Relaxed structures: CdHg3I3Br5

One point defect at a time was put into CdHg3I3Br5: Cd-on-Hg antisite (next to 2 Br and 2 I); Br interstitial; Hg interstitial. The perfect cell has 24 atoms. Its lattice was held, and the atoms relaxed.

A neutral Cd-on-Hg antisite (next to 2 Br and 2 I) in CdHg3I3Br5 (Pmm2), 24-atom cell, relaxed in PBE+D3(BJ) (VASP):
{"group": "Fmm2", "cell": {"a": 8.617, "b": 17.015, "c": 23.477}, "sites": [["Br", "8c", 0, 0.1223, 0.9308], ["Br", "8c", 0, 0.1226, 0.431], ["Br", "8c", 0, 0.1242, 0.1782], ["Br", "8c", 0, 0.1242, 0.6779], ["Br", "8d", 0.2498, 0, 0.5694], ["Cd", "4a", 0, 0, 0.2457], ["Cd", "8c", 0, 0.2494, 0.7449], ["Hg", "4a", 0, 0, 0.7499], ["Hg", "16e", 0.2496, 0.1246, 0.9996], ["I", "8b", 0.25, 0.25, 0.0762], ["I", "8b", 0.25, 0.25, 0.321], ["I", "8d", 0.2456, 0, 0.3239]]}

A neutral Br interstitial in CdHg3I3Br5 (Pmm2), 24-atom cell, relaxed in PBE+D3(BJ) (VASP):
25
Lattice="8.617 0 0 4.3085 -8.5076 0 -4.3085 0 -11.7386" pbc="T T T"
Hg 2.058 -6.415 -11.717
Hg 6.36 -6.438 -11.6
Br 2.363 -0.075 -10.052
Br -1.951 -0.03 -10.101
I 2.48 -4.257 -10.02
I 6.799 -4.22 -9.997
Br 4.459 -6.273 -7.684
Br 8.756 -6.267 -7.666
Br 0.193 -2.204 -7.681
Br 4.435 -2.199 -7.69
Hg 4.333 -8.5 -6.204
Hg 8.702 -8.495 -6.19
Cd 4.614 -4.21 -5.889
Cd 8.516 -4.211 -5.874
Br 6.58 -2.583 -4.608
I 10.853 -7.804 -4.399
I 6.551 -5.826 -4.354
I 2.233 -0.682 -4.417
I 2.263 -4.221 -4.255
Br 4.328 -2.051 -1.652
Br 8.629 -2.086 -1.662
Br 4.269 -6.553 -1.543
Br 8.658 -6.512 -1.545
Hg 2.072 -2.108 -0.036
Hg 6.39 -2.125 -0.034

A neutral Hg interstitial in CdHg3I3Br5 (Pmm2), 24-atom cell, relaxed in PBE+D3(BJ) (VASP):
25
Lattice="8.617 0 0 4.3085 -8.5076 0 -4.3085 0 -11.7386" pbc="T T T"
Hg 6.463 -6.178 -11.717
Hg 2.754 -6.329 -10.873
Br 2.472 -0.001 -10.442
I 6.234 -3.989 -10.015
I 1.814 -3.985 -9.899
Br 2.448 -8.505 -9.538
Br 8.481 -6.283 -7.689
Br 4.448 -6.217 -7.655
Br 4.205 -1.938 -7.635
Br 0.042 -2.003 -7.54
Cd 8.413 -4.152 -6.07
Cd 4.106 -4.055 -6.106
Hg 4.293 -8.266 -5.971
Hg 8.685 -8.293 -5.978
I 1.979 -4.383 -4.344
I 6.251 -4.332 -4.346
I 2.164 -0.1 -4.22
I 6.48 -0.046 -4.156
Br 8.393 -2.899 -1.859
Br 4.205 -2.042 -1.786
Br 4.171 -5.723 -1.658
Br 8.479 -6.608 -1.377
Hg 5.258 -8.152 -1.161
Hg 6.411 -2.153 -0.354
Hg 1.986 -1.879 -0.1
